Computed properties of AuCd2InS4 (I-42m)

AuCd2InS4 was derived from AgCd2InS4 (I-42m) by replacing Ag by Au.

Structure relaxed by PBEsol in the program VASP. Relaxed separately: the hybrid HSE06 (VASP), the machine-learned potential PET-MAD-S 1.6+D3(BJ) and r2SCAN (VASP).

Computing times, on virtual CPUs of a shared Intel Xeon server
Method | k-points | One run
PBEsol (VASP) | 6×6×6 | 2 min on 1 CPU
r2SCAN (VASP) | 6×6×6 | 3.1 min on 2 CPUs
LMBJ (VASP) | 6×6×6 | 5.6 min on 1 CPU
revM06 (VASP) | 3×3×3 | 2.4 min on 12 CPUs
HSE06 (VASP) | 3×3×3 | 3.4 min on 16 CPUs
PET-MAD-S 1.6+D3(BJ) | n/a | under 1 s on 1 CPU
One run is the wall time to compute the 8-atom cell from scratch, at fixed geometry with those k-points, plus any analysis of its bands, orbitals and charges, which differs between methods. Semilocal runs correct the energies, forces and stresses of HSE06 (VASP) for a coarse k-mesh, and a single run's time leaves them out.

A machine-learned potential finds that this structure, once disturbed, distorts and gains at least 19 meV per atom. The formation energy's elemental references include the S8 molecule. The HSE06 k-mesh is coarse, which can put its gap about 0.1 eV off.

Tetragonal, I-42m (No. 121), with a = 5.798 Å, c = 11.510 Å
S 8i (0.250, 0.250, 0.1214)
Au 2a (0, 0, 0)
Cd 4d (0, 1/2, 1/4)
In 2b (0, 0, 1/2)

Cd has 4 S at 2.53 Å; In has 4 S at 2.48 Å; Au has 4 S at 2.48 Å.

Property | PBEsol | HSE06 | PET-MAD-S 1.6+D3(BJ) | r2SCAN
Band gap (eV) | 0.03 | 1.15 | n/a | 0.49
Formation energy (eV/atom) | −0.450 | −0.554 | −0.638 | −0.595
Volume per atom (Å³) | 24.18 | 24.87 | 24.42 | 24.78
Harmonic-mean electron mass (m_e) | n/a | n/a | n/a | 0.085
Harmonic-mean hole mass (m_e) | n/a | n/a | n/a | 0.25
Highest TO phonon at Γ (cm⁻¹) | 305 | n/a | 311 | 309

The PBEsol gap is so narrow that the bands may be crossed or inverted. revM06 typically makes a semiconductor's gap 1.3 eV too wide. The hybrid revM06 in the program VASP disagrees on the band gap, giving 2.54 eV. LMBJ in the program VASP disagrees on the harmonic-mean hole mass, giving 0.64 m_e.

At 0 K, PBEsol finds a vibration that is very soft or unstable, though PBEsol in the program GPAW finds no imaginary vibration at the zone centre.